Relaxed structures: BAlNSb

In BAlNSb at 4 GPa, every N atom was replaced by P or As. Each began in the structure of BAlNSb, and the atoms and the lattice relaxed at 4 GPa within its symmetry.

BAlPSb (R3m), at 4 GPa, relaxed in PBEsol (VASP):
{"group": "R3m", "cell": {"a": 3.12, "c": 23.996}, "sites": [["Al", "3a", 0, 0, 0.467], ["B", "3a", 0, 0, 0.0077], ["P", "3a", 0, 0, 0.3653], ["Sb", "3a", 0, 0, 0.91]]}

BAlAsSb (R3m), at 4 GPa, relaxed in PBEsol (VASP):
{"group": "R3m", "cell": {"a": 3.232, "c": 24.047}, "sites": [["Al", "3a", 0, 0, 0.4716], ["As", "3a", 0, 0, 0.3659], ["B", "3a", 0, 0, 0.0042], ["Sb", "3a", 0, 0, 0.9083]]}
